Tetragonal Cr3ZnFe8O16 from first principles

The starting structure is that of Co3ZnFe8O16 (P-4m2), with Co replaced by Cr.

Method
VASP relaxed the atoms and the lattice in PBE+U, with PBE PAW potentials (O, Cr_pv, Fe_pv, Zn), a 520 eV cutoff, Gaussian smearing of 0.05 eV, U = 3.7 eV on Cr d, U = 5.3 eV on Fe d and 4×4×3 k-points along the computed cell's own vectors. r2SCAN was run once at that geometry, with no U, from the same starting spins. Its potential for Cr has the 3p shell in the core. The spins are collinear and spin–orbit coupling is left out, so no moment has an orbital part. An atom's moment is the part within a sphere round it, so the atoms' moments needn't add up to the cell's. In a test, such moments on V to Ni lay typically 0.2 to 0.4 μB from measured ordered moments. In a test, a search of spin orders like the one below ended with antiparallel spins for three in four known antiferromagnets, and with parallel ones for seven in eight ferromagnets.

Computing times, on virtual CPUs of a shared server
Method | k-points | Work | Runs | Total CPU time
PBE+U (VASP) | 4×4×3 | 1 cell of 28 atoms, relaxed | 8 | 4.7 h
r2SCAN (VASP) | 4×4×3 | 1 cell of 28 atoms, fixed geometry | 1 | 61 min
A total includes any relaxation, mostly from another method's geometry, and further runs for band edges, spin states, other properties or references, whose cells and meshes can differ.

The PBE+U formation energy is against the pure elements, each relaxed by the same method but with no U on Cr or Fe. It includes the fitted corrections of Wang et al. (2021) that the Materials Project uses: −0.687 eV for each O, −1.999 eV for each Cr and −2.256 eV for each Fe. In a test on known compounds, such values lay typically 0.05 eV per atom from measured enthalpies, and over 0.18 in one case of ten. It doesn't show whether the crystal is stable against other compounds.

Results
Net spin moment of the 28-atom cell: PBE+U gives 28.00 μB, r2SCAN gives 28.00 μB
Formation energy: PBE+U gives −1.727 eV/atom
Volume: PBE+U gives 11.29 Å³ per atom

In PBE+U the state given has antiparallel spins that don't cancel, and a gap at the computed k-points. Its spins started with sizes of 4 μB on Cr and 5 μB on Fe. The crystal was first relaxed from a start with parallel spins, and two other patterns of signs were then tried at that geometry. The lower lay 111 meV per atom of Cr or Fe below the first state, so it was relaxed in its turn and is the one given. The first had parallel spins, with a net moment of 51.99 μB for this cell. An order that wasn't tried may lie lower. The relaxation kept the symmetry of the atoms and their starting spins. Any distortions of under 0.02 Å were then averaged out.

Structure
The crystal is tetragonal (P-4m2). Its 28-atom cell in JSON:
{"lattice_angstrom": [[6.223, 0.0, 0.0], [0.0, 6.223, 0.0], [0.0, 0.0, 8.1644]], "species": ["O", "O", "O", "O", "O", "O", "O", "O", "O", "O", "O", "O", "O", "O", "O", "O", "Cr", "Cr", "Cr", "Fe", "Fe", "Fe", "Fe", "Fe", "Fe", "Fe", "Fe", "Zn"], "fractional": [[0.5, 0.282, 0.625], [0.0, 0.7836, 0.1254], [0.282, 0.5, 0.375], [0.7836, 0.0, 0.8746], [0.718, 0.5, 0.375], [0.2164, 0.0, 0.8746], [0.5, 0.718, 0.625], [0.0, 0.2164, 0.1254], [0.5, 0.2214, 0.1264], [0.0, 0.7174, 0.6251], [0.7174, 0.0, 0.3749], [0.2214, 0.5, 0.8736], [0.2826, 0.0, 0.3749], [0.7786, 0.5, 0.8736], [0.5, 0.7786, 0.1264], [0.0, 0.2826, 0.6251], [0.0, 0.0, 0.5], [0.5, 0.0, 0.7513], [0.0, 0.5, 0.2487], [0.5, 0.7492, 0.3751], [0.0, 0.2503, 0.875], [0.2503, 0.0, 0.125], [0.7492, 0.5, 0.6249], [0.7497, 0.0, 0.125], [0.2508, 0.5, 0.6249], [0.5, 0.2508, 0.3751], [0.0, 0.7497, 0.875], [0.5, 0.5, 0.0]]}

Spin moments in μB, in the same order of atoms:
PBE+U: 0.25 0.26 0.25 0.26 0.25 0.26 0.25 0.26 0.24 0.25 0.25 0.24 0.25 0.24 0.24 0.25 −3.54 −3.54 −3.54 4.26 4.27 4.27 4.26 4.27 4.26 4.26 4.27 0.05
r2SCAN: 0.29 0.29 0.29 0.29 0.29 0.29 0.29 0.29 0.31 0.29 0.29 0.31 0.29 0.31 0.31 0.29 −3.25 −3.27 −3.27 4.05 4.07 4.07 4.05 4.07 4.05 4.05 4.07 0.05